Relaxed structures: TaGeTe4

In a sheet of TaGeTe4, one Ge atom in 6 was replaced by Si or Bi. All runs used one cell of 36 atoms, in which the atoms and the in-plane lattice relaxed.

A sheet of TaGeTe4, relaxed in r2SCAN:
36
Lattice="10.9423 0 0 0 11.5499 0 0 0 20.4701" pbc="T T F"
Te 8.286 0 6.623
Te 8.286 3.85 6.623
Te 8.286 7.7 6.623
Te 5.487 0 7.908
Te 5.487 3.85 7.908
Te 5.487 7.7 7.908
Te 10.501 1.925 8.184
Te 10.501 5.775 8.184
Te 10.501 9.625 8.184
Ta 7.509 1.925 8.553
Ta 7.509 5.775 8.553
Ta 7.509 9.625 8.553
Te 2.816 1.925 9.875
Te 2.816 5.775 9.875
Te 2.816 9.625 9.875
Ge 10.922 0 10.044
Ge 10.922 3.85 10.044
Ge 10.922 7.7 10.044
Ge 5.451 1.925 10.426
Ge 5.451 5.775 10.426
Ge 5.451 9.625 10.426
Te 8.288 0 10.595
Te 8.288 3.85 10.595
Te 8.288 7.7 10.595
Ta 2.038 0 11.917
Ta 2.038 3.85 11.917
Ta 2.038 7.7 11.917
Te 5.03 0 12.286
Te 5.03 3.85 12.286
Te 5.03 7.7 12.286
Te 0.016 1.925 12.562
Te 0.016 5.775 12.562
Te 0.016 9.625 12.562
Te 2.815 1.925 13.847
Te 2.815 5.775 13.847
Te 2.815 9.625 13.847

A sheet of TaGeTe4, relaxed in PBEsol:
36
Lattice="10.9412 0 0 0 11.053 0 0 0 20.4701" pbc="T T F"
Te 8.396 0 6.563
Te 8.396 3.684 6.563
Te 8.396 7.369 6.563
Te 5.475 0 7.886
Te 5.475 3.684 7.886
Te 5.475 7.369 7.886
Te 10.457 1.842 8.202
Te 10.457 5.527 8.202
Te 10.457 9.211 8.202
Ta 7.533 1.842 8.504
Ta 7.533 5.527 8.504
Ta 7.533 9.211 8.504
Te 2.739 1.842 9.881
Te 2.739 5.527 9.881
Te 2.739 9.211 9.881
Ge 10.917 0 10.189
Ge 10.917 3.684 10.189
Ge 10.917 7.369 10.189
Ge 5.446 1.842 10.281
Ge 5.446 5.527 10.281
Ge 5.446 9.211 10.281
Te 8.21 0 10.589
Te 8.21 3.684 10.589
Te 8.21 7.369 10.589
Ta 2.063 0 11.966
Ta 2.063 3.684 11.966
Ta 2.063 7.369 11.966
Te 4.986 0 12.269
Te 4.986 3.684 12.269
Te 4.986 7.369 12.269
Te 0.005 1.842 12.584
Te 0.005 5.527 12.584
Te 0.005 9.211 12.584
Te 2.925 1.842 13.907
Te 2.925 5.527 13.907
Te 2.925 9.211 13.907

A sheet of TaGeTe4, relaxed in HSE06:
36
Lattice="10.8513 0 0 0 11.4895 0 0 0 20.4701" pbc="T T F"
Te 8.223 0 6.643
Te 8.223 3.83 6.643
Te 8.223 7.66 6.643
Te 5.433 0 7.926
Te 5.433 3.83 7.926
Te 5.433 7.66 7.926
Te 10.41 1.915 8.19
Te 10.41 5.745 8.19
Te 10.41 9.575 8.19
Ta 7.448 1.915 8.56
Ta 7.448 5.745 8.56
Ta 7.448 9.575 8.56
Te 2.792 1.915 9.873
Te 2.792 5.745 9.873
Te 2.792 9.575 9.873
Ge 10.837 0 10.043
Ge 10.837 3.83 10.043
Ge 10.837 7.66 10.043
Ge 5.412 1.915 10.427
Ge 5.412 5.745 10.427
Ge 5.412 9.575 10.427
Te 8.217 0 10.597
Te 8.217 3.83 10.597
Te 8.217 7.66 10.597
Ta 2.022 0 11.911
Ta 2.022 3.83 11.911
Ta 2.022 7.66 11.911
Te 4.984 0 12.28
Te 4.984 3.83 12.28
Te 4.984 7.66 12.28
Te 0.007 1.915 12.544
Te 0.007 5.745 12.544
Te 0.007 9.575 12.544
Te 2.797 1.915 13.827
Te 2.797 5.745 13.827
Te 2.797 9.575 13.827

A sheet of TaGeTe4, relaxed in HISS:
36
Lattice="10.823 0 0 0 11.4855 0 0 0 20.4701" pbc="T T F"
Te 8.19 0 6.657
Te 8.19 3.828 6.657
Te 8.19 7.657 6.657
Te 5.426 0 7.927
Te 5.426 3.828 7.927
Te 5.426 7.657 7.927
Te 10.383 1.914 8.211
Te 10.383 5.743 8.211
Te 10.383 9.571 8.211
Ta 7.426 1.914 8.57
Ta 7.426 5.743 8.57
Ta 7.426 9.571 8.57
Te 2.797 1.914 9.877
Te 2.797 5.743 9.877
Te 2.797 9.571 9.877
Ge 10.805 0 10.033
Ge 10.805 3.828 10.033
Ge 10.805 7.657 10.033
Ge 5.393 1.914 10.437
Ge 5.393 5.743 10.437
Ge 5.393 9.571 10.437
Te 8.209 0 10.593
Te 8.209 3.828 10.593
Te 8.209 7.657 10.593
Ta 2.014 0 11.9
Ta 2.014 3.828 11.9
Ta 2.014 7.657 11.9
Te 4.971 0 12.259
Te 4.971 3.828 12.259
Te 4.971 7.657 12.259
Te 0.014 1.914 12.543
Te 0.014 5.743 12.543
Te 0.014 9.571 12.543
Te 2.778 1.914 13.813
Te 2.778 5.743 13.813
Te 2.778 9.571 13.813

Si substituting for Ge in a sheet of TaGeTe4, 1 in 6, relaxed in r2SCAN:
36
Lattice="10.9114 0 0 0 11.5513 0 0 0 20.4701" pbc="T T F"
Te 8.383 0 6.587
Te 8.194 3.873 6.627
Te 8.194 7.678 6.627
Te 5.526 3.802 7.76
Te 5.526 7.749 7.76
Te 5.415 0 8
Te 10.434 5.776 8.129
Te 10.523 1.872 8.261
Te 10.523 9.679 8.261
Ta 7.509 1.863 8.538
Ta 7.509 9.688 8.538
Ta 7.466 5.776 8.571
Te 2.819 1.921 9.869
Te 2.776 5.776 9.938
Te 2.819 9.63 9.869
Si 10.868 0 10.117
Ge 10.903 3.796 10.05
Ge 10.903 7.755 10.05
Ge 5.45 1.867 10.411
Ge 5.45 9.685 10.411
Ge 5.429 5.776 10.458
Te 8.301 0 10.606
Te 8.253 3.852 10.565
Te 8.253 7.7 10.565
Ta 2.008 0 11.93
Ta 2.038 3.757 11.925
Ta 2.038 7.794 11.925
Te 5.018 0 12.28
Te 5.023 3.843 12.267
Te 5.023 7.709 12.267
Te 10.841 1.914 12.429
Te 10.841 9.638 12.429
Te 0.106 5.776 12.8
Te 2.85 1.9 13.885
Te 2.65 5.776 13.87
Te 2.85 9.651 13.885

Si substituting for Ge in a sheet of TaGeTe4, 1 in 6, relaxed in PBEsol:
36
Lattice="10.9066 0 0 0 11.0641 0 0 0 20.4701" pbc="T T F"
Te 8.402 0 6.589
Te 8.37 3.689 6.571
Te 8.37 7.376 6.571
Te 5.465 0 7.906
Te 5.463 3.679 7.88
Te 5.463 7.385 7.88
Te 10.411 5.532 8.154
Te 10.472 1.798 8.285
Te 10.472 9.266 8.285
Ta 7.526 1.841 8.521
Ta 7.501 5.532 8.495
Ta 7.526 9.223 8.521
Te 2.734 1.85 9.859
Te 2.728 5.532 9.879
Te 2.734 9.215 9.859
Si 10.859 0 10.22
Ge 10.884 3.707 10.179
Ge 10.884 7.357 10.179
Ge 5.433 1.847 10.286
Ge 5.43 5.532 10.289
Ge 5.433 9.217 10.286
Te 8.226 0 10.611
Te 8.183 3.702 10.591
Te 8.183 7.362 10.591
Ta 2.036 0 11.923
Ta 2.046 3.681 11.956
Ta 2.046 7.383 11.956
Te 4.973 0 12.245
Te 4.962 3.684 12.281
Te 4.962 7.38 12.281
Te 10.875 1.838 12.52
Te 10.875 9.226 12.52
Te 0.009 5.532 12.612
Te 2.894 1.839 13.89
Te 2.883 5.532 13.901
Te 2.894 9.225 13.89

Si substituting for Ge in a sheet of TaGeTe4, 1 in 6, relaxed in HSE06:
36
Lattice="10.8149 0 0 0 11.5076 0 0 0 20.4701" pbc="T T F"
Te 8.324 0 6.574
Te 8.072 3.858 6.625
Te 8.072 7.65 6.625
Te 5.495 3.779 7.708
Te 5.495 7.729 7.708
Te 5.336 0 8.022
Te 10.343 5.754 8.144
Te 10.431 1.861 8.278
Te 10.431 9.647 8.278
Ta 7.446 1.831 8.532
Ta 7.446 9.677 8.532
Ta 7.404 5.754 8.583
Te 2.793 1.913 9.882
Te 2.793 9.595 9.882
Te 2.744 5.754 9.97
Si 10.785 0 10.129
Ge 0.002 3.763 10.061
Ge 0.002 7.744 10.061
Ge 5.414 1.846 10.411
Ge 5.414 9.661 10.411
Te 8.174 3.826 10.544
Ge 5.39 5.754 10.469
Te 8.174 7.682 10.544
Te 8.231 0 10.599
Ta 1.992 0 11.944
Ta 2.025 3.728 11.94
Ta 2.025 7.78 11.94
Te 4.972 0 12.266
Te 4.985 3.824 12.25
Te 4.985 7.683 12.25
Te 10.717 1.908 12.41
Te 10.717 9.6 12.41
Te 0.112 5.754 12.823
Te 2.853 1.887 13.892
Te 2.612 5.754 13.876
Te 2.853 9.621 13.892

Bi substituting for Ge in a sheet of TaGeTe4, 1 in 6, relaxed in r2SCAN:
36
Lattice="11.0973 0 0 0 11.5499 0 0 0 20.4701" pbc="T T F"
Te 8.047 0 6.535
Te 8.396 3.819 6.591
Te 8.396 7.731 6.591
Te 5.532 0 7.74
Te 10.461 2.092 7.888
Te 5.533 3.911 7.899
Te 5.533 7.639 7.899
Te 10.461 9.458 7.888
Te 10.681 5.775 8.263
Ta 7.524 1.982 8.519
Ta 7.524 9.568 8.519
Ta 7.623 5.775 8.557
Te 2.863 5.775 9.927
Bi 0.086 0 9.995
Te 2.884 1.909 9.983
Te 2.884 9.641 9.983
Ge 11.067 3.871 10.065
Ge 11.067 7.679 10.065
Ge 5.534 5.775 10.398
Te 8.265 0 10.48
Ge 5.551 1.941 10.483
Ge 5.551 9.609 10.483
Te 8.397 3.824 10.577
Te 8.397 7.726 10.577
Ta 2.112 3.875 11.981
Ta 2.112 7.674 11.981
Ta 2.235 0 12.129
Te 5.177 0 12.349
Te 5.116 3.869 12.277
Te 5.116 7.681 12.277
Te 11.087 5.775 12.422
Te 0.16 1.866 12.635
Te 0.16 9.684 12.635
Te 2.951 5.775 13.913
Te 2.964 2.012 13.981
Te 2.964 9.538 13.981

Bi substituting for Ge in a sheet of TaGeTe4, 1 in 6, relaxed in PBEsol:
36
Lattice="11.0354 0 0 0 11.0885 0 0 0 20.4701" pbc="T T F"
Te 8.288 0 6.492
Te 8.383 3.703 6.509
Te 8.383 7.385 6.509
Te 5.482 0 7.831
Te 10.395 1.98 7.911
Te 5.488 3.724 7.91
Te 5.488 7.365 7.91
Te 10.395 9.109 7.911
Te 10.587 5.544 8.279
Ta 7.522 1.869 8.446
Ta 7.522 9.22 8.446
Ta 7.604 5.544 8.52
Te 2.795 5.544 9.917
Te 2.794 1.825 9.98
Te 2.794 9.263 9.98
Bi 0.022 0 10.108
Ge 11.028 3.668 10.167
Ge 11.028 7.421 10.167
Ge 5.507 1.833 10.314
Ge 5.521 5.544 10.305
Ge 5.507 9.256 10.314
Te 8.128 0 10.519
Te 8.302 3.659 10.558
Te 8.302 7.429 10.558
Ta 2.123 3.71 12.009
Ta 2.123 7.378 12.009
Ta 2.178 0 12.145
Te 5.068 3.704 12.25
Te 5.068 7.385 12.25
Te 5.052 0 12.376
Te 0.006 5.544 12.493
Te 0.111 1.838 12.711
Te 0.111 9.25 12.711
Te 3.027 5.544 13.942
Te 3.034 1.895 14.002
Te 3.034 9.194 14.002

Bi substituting for Ge in a sheet of TaGeTe4, 1 in 6, relaxed in HSE06:
36
Lattice="11.0171 0 0 0 11.478 0 0 0 20.4701" pbc="T T F"
Te 7.924 0 6.517
Te 8.377 3.784 6.603
Te 8.377 7.694 6.603
Te 5.479 0 7.742
Te 10.367 2.09 7.881
Te 5.488 3.896 7.904
Te 5.488 7.582 7.904
Te 10.367 9.388 7.881
Te 10.608 5.739 8.291
Ta 7.465 1.975 8.516
Ta 7.465 9.503 8.516
Ta 7.577 5.739 8.559
Te 2.843 5.739 9.932
Bi 0.092 0 10.018
Te 2.861 1.895 9.989
Te 2.861 9.583 9.989
Ge 10.997 3.844 10.08
Ge 10.997 7.634 10.08
Ge 5.504 5.739 10.396
Te 8.2 0 10.461
Ge 5.517 1.935 10.483
Ge 5.517 9.543 10.483
Te 8.335 3.797 10.574
Te 8.335 7.681 10.574
Ta 2.1 3.854 11.98
Ta 2.1 7.624 11.98
Ta 2.226 0 12.125
Te 5.142 0 12.337
Te 5.075 3.847 12.265
Te 5.075 7.631 12.265
Te 10.992 5.739 12.41
Te 0.165 1.846 12.632
Te 0.165 9.632 12.632
Te 2.939 5.739 13.909
Te 2.935 2.009 13.977
Te 2.935 9.469 13.977

Bi substituting for Ge in a sheet of TaGeTe4, 1 in 6, relaxed in HISS:
36
Lattice="10.9616 0 0 0 11.4918 0 0 0 20.4701" pbc="T T F"
Te 7.856 0 6.522
Te 8.339 3.783 6.625
Te 8.339 7.709 6.625
Te 5.447 0 7.739
Te 10.317 2.108 7.897
Te 5.454 3.901 7.915
Te 5.454 7.59 7.915
Te 10.317 9.384 7.897
Te 10.552 5.746 8.302
Ta 7.422 1.978 8.524
Ta 7.422 9.514 8.524
Ta 7.529 5.746 8.566
Te 2.846 5.746 9.94
Bi 0.103 0 9.997
Te 2.861 1.898 9.997
Te 2.861 9.594 9.997
Ge 10.936 3.857 10.064
Ge 10.936 7.635 10.064
Te 8.181 0 10.446
Ge 5.475 5.746 10.414
Ge 5.488 1.941 10.499
Ge 5.488 9.551 10.499
Te 8.306 3.799 10.566
Te 8.306 7.692 10.566
Ta 2.086 3.859 11.974
Ta 2.086 7.633 11.974
Ta 2.214 0 12.118
Te 5.127 0 12.318
Te 5.055 3.85 12.252
Te 5.055 7.642 12.252
Te 10.934 5.746 12.398
Te 0.169 1.844 12.621
Te 0.169 9.648 12.621
Te 2.92 5.746 13.896
Te 2.894 2.014 13.969
Te 2.894 9.478 13.969
